Trigonal LuIn2AlO6 from first principles

LuIn2AlO6 was modelled from ScIn2AlO6 (R3; itself made from In2O3 by substitution) by replacing Sc by Lu.

How was it computed?
We optimised the atoms and lattice with plane-wave PBEsol in our DFT code, keeping the symmetry. We then ran the hybrid B3LYP (VASP) on the result. For comparison we relaxed it with the machine-learned potential SevenNet-l3i5.

Computing times, on virtual CPUs of a shared Intel Xeon (Granite Rapids) server
Method | k-points | One run
PBEsol (our DFT code) | 6×6×6 | 96 s on 1 CPU
r2SCAN (our DFT code) | 6×6×6 | 51 s on 1 CPU
B3LYP (VASP) | 3×3×3 | not given
SevenNet-l3i5 | n/a | under 1 s on 1 CPU
One run is the wall time to compute the 10-atom cell from scratch, at fixed geometry with those k-points, plus any analysis of its bands, orbitals and charges, which differs between methods.

Where are the atoms?
data_LuIn2AlO6
_symmetry_space_group_name_H-M 'R3'
_symmetry_Int_Tables_number 146
_cell_length_a 5.373
_cell_length_b 5.373
_cell_length_c 14.004
_cell_angle_alpha 90
_cell_angle_beta 90
_cell_angle_gamma 120
loop_
_atom_site_label
_atom_site_fract_x
_atom_site_fract_y
_atom_site_fract_z
O1 0.2886 0.2677 0.2572
O2 0.0017 0.3754 0.0827
Al1 0 0 0.3493
Lu1 0 0 0.638
In1 0 0 0.1359
In2 0 0 0.8572

Lu has 6 O at 2.14 to 2.31 Å; Al has 6 O at 1.93 to 1.98 Å; In has 6 O at 2.10 to 2.27 Å.

What does the calculation predict?
Property | Method and value
Band gap (eV) | PBEsol gives 2.43, B3LYP gives 4.60
Formation energy (eV/atom) | PBEsol gives −2.423, SevenNet-l3i5 gives −2.396
Volume per atom (Å³) | PBEsol gives 11.67, SevenNet-l3i5 gives 12.02
Bulk modulus (GPa) | PBEsol gives 170, SevenNet-l3i5 gives 159
Harmonic-mean electron mass (m_e) | PBEsol gives 0.278
Shear modulus (GPa) | PBEsol gives 75, SevenNet-l3i5 gives 70

In PBEsol the gap is indirect; the valence edge is mainly O p; the conduction edge is mainly In s and O s.

What is known of its stability?
At 0 K, PBEsol finds no imaginary vibration at the zone centre.